Relaxed structures: NbNiSi

Films of NbNiSi with (100) faces were cut to different thicknesses. Each has the bulk's composition, and bare surfaces. Indices refer to the conventional cell of the ordered crystal (P4/nmm). The in-plane lattice was held at the bulk's, and all atoms relaxed.

NbNiSi (P4/nmm), relaxed in r2SCAN+rVV10:
{"group": "P4/nmm", "origin": 2, "cell": {"a": 3.544, "c": 6.398}, "sites": [["Nb", "2c", 0.25, 0.25, 0.6403], ["Ni", "2a", 0.25, 0.75, 0], ["Si", "2c", 0.25, 0.25, 0.2275]]}

The (100) surface of NbNiSi (P4/nmm), 3.5 Å film, relaxed in r2SCAN:
6
Lattice="3.552 0 0 0 6.4109 0 0 0 14.7691" pbc="T T F"
Si 0 1.306 6.315
Ni 1.776 6.38 6.519
Nb 0 4.089 6.882
Nb 1.776 2.322 7.887
Ni 0 0.031 8.25
Si 1.776 5.105 8.454

The (100) surface of NbNiSi (P4/nmm), 3.5 Å film, relaxed in PBEsol:
6
Lattice="3.538 0 0 0 6.3848 0 0 0 14.7691" pbc="T T F"
Si 0 1.313 6.301
Ni 1.769 6.334 6.522
Nb 0 4.075 6.886
Nb 1.769 2.31 7.884
Ni 0 0.05 8.247
Si 1.769 5.072 8.468

The (100) surface of NbNiSi (P4/nmm), 3.5 Å film, relaxed in r2SCAN+rVV10:
6
Lattice="3.5441 0 0 0 6.3982 0 0 0 14.7691" pbc="T T F"
Si 0 1.301 6.305
Ni 1.772 6.357 6.519
Nb 0 4.086 6.881
Nb 1.772 2.313 7.888
Ni 0 0.042 8.25
Si 1.772 5.097 8.464

The (100) surface of NbNiSi (P4/nmm), 5.3 Å film, relaxed in r2SCAN:
9
Lattice="3.552 0 0 0 6.4109 0 0 0 16.5382" pbc="T T F"
Si 0 1.448 6.359
Ni 1.776 0.003 6.504
Nb 0 4.034 6.731
Ni 0 0.085 8.269
Nb 1.776 2.301 8.269
Si 1.776 5.04 8.269
Nb 0 4.034 9.807
Ni 1.776 0.003 10.035
Si 0 1.448 10.179

The (100) surface of NbNiSi (P4/nmm), 5.3 Å film, relaxed in PBEsol:
9
Lattice="3.538 0 0 0 6.3848 0 0 0 16.5382" pbc="T T F"
Si 0 1.449 6.367
Ni 1.769 6.377 6.502
Nb 0 4.027 6.732
Ni 0 0.091 8.269
Nb 1.769 2.288 8.269
Si 1.769 5.004 8.269
Nb 0 4.027 9.807
Ni 1.769 6.377 10.036
Si 0 1.449 10.172

The (100) surface of NbNiSi (P4/nmm), 5.3 Å film, relaxed in r2SCAN+rVV10:
9
Lattice="3.5441 0 0 0 6.3982 0 0 0 16.5382" pbc="T T F"
Si 0 1.446 6.358
Ni 1.772 6.394 6.504
Nb 0 4.033 6.723
Ni 0 0.087 8.269
Nb 1.772 2.295 8.269
Si 1.772 5.025 8.269
Nb 0 4.033 9.815
Ni 1.772 6.394 10.034
Si 0 1.446 10.181

The (100) surface of NbNiSi (P4/nmm), 7.1 Å film, relaxed in r2SCAN:
12
Lattice="3.552 0 0 0 6.4109 0 0 0 18.3073" pbc="T T F"
Si 0 1.397 6.345
Ni 1.776 6.384 6.5
Nb 0 4.009 6.715
Ni 0 0.009 8.232
Nb 1.776 2.326 8.219
Si 1.776 4.983 8.305
Si 0 1.428 10.002
Nb 0 4.085 10.088
Ni 1.776 6.402 10.076
Nb 1.776 2.402 11.593
Ni 0 0.027 11.807
Si 1.776 5.013 11.962

The (100) surface of NbNiSi (P4/nmm), 7.1 Å film, relaxed in PBEsol:
12
Lattice="3.538 0 0 0 6.3848 0 0 0 18.3073" pbc="T T F"
Si 0 1.391 6.346
Ni 1.769 6.34 6.499
Nb 0 3.992 6.735
Ni 0 0.011 8.23
Nb 1.769 2.313 8.217
Si 1.769 4.953 8.316
Si 0 1.432 9.992
Nb 0 4.071 10.09
Ni 1.769 6.374 10.077
Nb 1.769 2.393 11.573
Ni 0 0.045 11.808
Si 1.769 4.994 11.961

The (100) surface of NbNiSi (P4/nmm), 7.1 Å film, relaxed in r2SCAN+rVV10:
12
Lattice="3.5441 0 0 0 6.3982 0 0 0 18.3073" pbc="T T F"
Si 0 1.397 6.346
Ni 1.772 6.364 6.502
Nb 0 4.011 6.711
Ni 0 0.011 8.233
Nb 1.772 2.318 8.222
Si 1.772 4.971 8.308
Si 0 1.428 9.999
Nb 0 4.08 10.086
Ni 1.772 6.387 10.075
Nb 1.772 2.387 11.596
Ni 0 0.034 11.805
Si 1.772 5.001 11.962

The (100) surface of NbNiSi (P4/nmm), 8.8 Å film, relaxed in r2SCAN:
15
Lattice="3.552 0 0 0 6.4109 0 0 0 20.0764" pbc="T T F"
Si 0 1.426 6.345
Ni 1.776 0.006 6.497
Nb 0 4.02 6.703
Ni 0 0.035 8.234
Nb 1.776 2.326 8.227
Si 1.776 4.996 8.271
Ni 1.776 0.014 10.038
Si 0 1.466 10.038
Nb 0 4.118 10.038
Ni 0 0.035 11.842
Nb 1.776 2.326 11.85
Si 1.776 4.996 11.805
Nb 0 4.02 13.374
Ni 1.776 0.006 13.58
Si 0 1.426 13.732

The (100) surface of NbNiSi (P4/nmm), 8.8 Å film, relaxed in PBEsol:
15
Lattice="3.538 0 0 0 6.3848 0 0 0 20.0764" pbc="T T F"
Si 0 1.424 6.355
Ni 1.769 6.374 6.501
Nb 0 4.014 6.721
Ni 0 0.042 8.239
Nb 1.769 2.313 8.229
Si 1.769 4.966 8.286
Ni 1.769 0.02 10.038
Si 0 1.475 10.038
Nb 0 4.101 10.038
Ni 0 0.042 11.838
Nb 1.769 2.313 11.848
Si 1.769 4.966 11.791
Nb 0 4.014 13.356
Ni 1.769 6.374 13.576
Si 0 1.424 13.721

The (100) surface of NbNiSi (P4/nmm), 8.8 Å film, relaxed in r2SCAN+rVV10:
15
Lattice="3.5441 0 0 0 6.3982 0 0 0 20.0764" pbc="T T F"
Si 0 1.423 6.346
Ni 1.772 6.396 6.5
Nb 0 4.021 6.701
Ni 0 0.038 8.238
Nb 1.772 2.318 8.229
Si 1.772 4.984 8.276
Ni 1.772 0.015 10.038
Si 0 1.465 10.038
Nb 0 4.111 10.038
Ni 0 0.038 11.839
Nb 1.772 2.318 11.847
Si 1.772 4.984 11.8
Nb 0 4.021 13.376
Ni 1.772 6.396 13.576
Si 0 1.423 13.73
